Relaxed structures: ScRhZn4

One point defect at a time was put into ScRhZn4: Rh vacancy; Sc-on-Rh antisite; Zn-on-Rh antisite. The perfect cell has 24 atoms. Its lattice was held, and the atoms relaxed.

ScRhZn4 (F-43m), relaxed in PBEsol:
{"group": "F-43m", "cell": {"a": 6.968}, "sites": [["Rh", "4d", 0.25, 0.25, 0.75], ["Sc", "4a", 0, 0, 0], ["Zn", "16e", 0.1244, 0.1244, 0.3756]]}

ScRhZn4 (F-43m), relaxed in r2SCAN+D3(BJ)-ATM:
{"group": "F-43m", "cell": {"a": 6.983}, "sites": [["Rh", "4d", 0.25, 0.25, 0.75], ["Sc", "4a", 0, 0, 0], ["Zn", "16e", 0.1243, 0.1243, 0.3757]]}

A neutral Rh vacancy in ScRhZn4 (F-43m), 24-atom cell, spin-polarized, relaxed in r2SCAN:
{"group": "P-43m", "cell": {"a": 7.007}, "sites": [["Rh", "3c", 0, 0.5, 0.5], ["Sc", "4e", 0.2469, 0.2469, 0.2469], ["Zn", "4e", 0.3751, 0.3751, 0.6249], ["Zn", "12i", 0.1275, 0.1275, 0.6227]]}

A neutral Rh vacancy in ScRhZn4 (F-43m), 24-atom cell, spin-polarized, relaxed in PBEsol:
{"group": "P-43m", "cell": {"a": 6.968}, "sites": [["Rh", "3c", 0, 0.5, 0.5], ["Sc", "4e", 0.247, 0.247, 0.247], ["Zn", "4e", 0.3751, 0.3751, 0.6249], ["Zn", "12i", 0.1274, 0.1274, 0.6227]]}

A neutral Rh vacancy in ScRhZn4 (F-43m), 24-atom cell, spin-polarized, relaxed in r2SCAN+D3(BJ)-ATM:
{"group": "P-43m", "cell": {"a": 6.983}, "sites": [["Rh", "3c", 0, 0.5, 0.5], ["Sc", "4e", 0.2468, 0.2468, 0.2468], ["Zn", "4e", 0.3751, 0.3751, 0.6249], ["Zn", "12i", 0.1275, 0.1275, 0.6228]]}

A neutral Sc-on-Rh antisite in ScRhZn4 (F-43m), 24-atom cell, spin-polarized, relaxed in r2SCAN:
{"group": "P-43m", "cell": {"a": 7.007}, "sites": [["Rh", "3c", 0, 0.5, 0.5], ["Sc", "1a", 0, 0, 0], ["Sc", "4e", 0.2556, 0.2556, 0.2556], ["Zn", "4e", 0.3744, 0.3744, 0.6256], ["Zn", "12i", 0.1268, 0.1268, 0.6234]]}

A neutral Sc-on-Rh antisite in ScRhZn4 (F-43m), 24-atom cell, spin-polarized, relaxed in PBEsol:
{"group": "P-43m", "cell": {"a": 6.968}, "sites": [["Rh", "3c", 0, 0.5, 0.5], ["Sc", "1a", 0, 0, 0], ["Sc", "4e", 0.2551, 0.2551, 0.2551], ["Zn", "4e", 0.3746, 0.3746, 0.6254], ["Zn", "12i", 0.1269, 0.1269, 0.6232]]}

A neutral Sc-on-Rh antisite in ScRhZn4 (F-43m), 24-atom cell, spin-polarized, relaxed in r2SCAN+D3(BJ)-ATM:
{"group": "P-43m", "cell": {"a": 6.983}, "sites": [["Rh", "3c", 0, 0.5, 0.5], ["Sc", "1a", 0, 0, 0], ["Sc", "4e", 0.2554, 0.2554, 0.2554], ["Zn", "4e", 0.3745, 0.3745, 0.6255], ["Zn", "12i", 0.1268, 0.1268, 0.6234]]}

A neutral Zn-on-Rh antisite in ScRhZn4 (F-43m), 24-atom cell, relaxed in r2SCAN:
{"group": "P-43m", "cell": {"a": 7.007}, "sites": [["Rh", "3c", 0, 0.5, 0.5], ["Sc", "4e", 0.2503, 0.2503, 0.2503], ["Zn", "1a", 0, 0, 0], ["Zn", "4e", 0.3743, 0.3743, 0.6257], ["Zn", "12i", 0.1264, 0.1264, 0.6231]]}

A neutral Zn-on-Rh antisite in ScRhZn4 (F-43m), 24-atom cell, relaxed in PBEsol:
{"group": "P-43m", "cell": {"a": 6.968}, "sites": [["Rh", "3c", 0, 0.5, 0.5], ["Sc", "4e", 0.2501, 0.2501, 0.2501], ["Zn", "1a", 0, 0, 0], ["Zn", "4e", 0.3744, 0.3744, 0.6256], ["Zn", "12i", 0.1265, 0.1265, 0.6229]]}

A neutral Zn-on-Rh antisite in ScRhZn4 (F-43m), 24-atom cell, relaxed in r2SCAN+D3(BJ)-ATM:
{"group": "P-43m", "cell": {"a": 6.983}, "sites": [["Rh", "3c", 0, 0.5, 0.5], ["Sc", "4e", 0.2503, 0.2503, 0.2503], ["Zn", "1a", 0, 0, 0], ["Zn", "4e", 0.3743, 0.3743, 0.6257], ["Zn", "12i", 0.1263, 0.1263, 0.6232]]}
